Computed properties of Rb3K3Te2F2 (Fmmm)

This crystal was built from Rb3TeF (Pm-3m) by replacing 50% of the Rb by K in an ordered pattern.

Structure relaxed by r2SCAN in our DFT code. Also run on that structure: the hybrid HSE06 (our DFT code). Relaxed separately: PBEsol (our DFT code).

Computing times, on virtual CPUs of a shared AMD EPYC server
Method | k-points | One run
r2SCAN (our DFT code) | 5×5×5 | 66 s on 1 CPU
PBEsol (our DFT code) | 5×5×5 | 47 s on 1 CPU
r2SCAN+D3(BJ)-ATM (our DFT code) | 5×5×5 | 43 s on 1 CPU
TASK (VASP) | 5×5×5 | not given
r2SCAN0 (VASP) | 3×3×3 | not given
HSE06 (our DFT code) | 3×3×3 | 35 s on 2 CPUs
One run is the wall time to compute the 10-atom cell from scratch, at fixed geometry with those k-points, plus any analysis of its bands, orbitals and charges, which differs between methods.

Spin-orbit coupling is left out of the properties listed below, though the crystal holds Te.

data_Rb3K3Te2F2
_symmetry_space_group_name_H-M 'Fmmm'
_symmetry_Int_Tables_number 69
_cell_length_a 10.689
_cell_length_b 10.796
_cell_length_c 10.907
_cell_angle_alpha 90
_cell_angle_beta 90
_cell_angle_gamma 90
loop_
_atom_site_label
_atom_site_fract_x
_atom_site_fract_y
_atom_site_fract_z
F1 0 0.2428 0
Rb1 0 0 0.5
K1 0 0 0
Rb2 0 0.25 0.25
K2 0.25 0.25 0
Te1 0.25 0 0.25

Band gap (eV): r2SCAN gives 2.81, HSE06 gives 3.07, PBEsol gives 2.18
Formation energy (eV/atom): r2SCAN gives −1.922, PBEsol gives −1.696
Volume per atom (Å³): r2SCAN gives 31.47, PBEsol gives 30.64
Mean static permittivity: r2SCAN gives 9.0, PBEsol gives 10.5
Bulk modulus (GPa): PBEsol gives 21
Harmonic-mean electron mass (m_e): r2SCAN gives 0.289, PBEsol gives 0.257

In r2SCAN the gap is direct in this ordered cell; the valence edge is mainly Te p; the conduction edge is mainly K s, Rb s and Te s. TASK in the program VASP disagrees on the band gap, giving 4.89 eV. r2SCAN0 typically makes a semiconductor's gap 0.7 eV too wide. The hybrid r2SCAN0 in the program VASP disagrees on the band gap, giving 4.05 eV.

At 0 K, r2SCAN finds no imaginary vibration at the zone centre. Its r2SCAN energy of mixing from Rb3TeF and K3TeF in the Pm-3m structure is +9 meV/atom.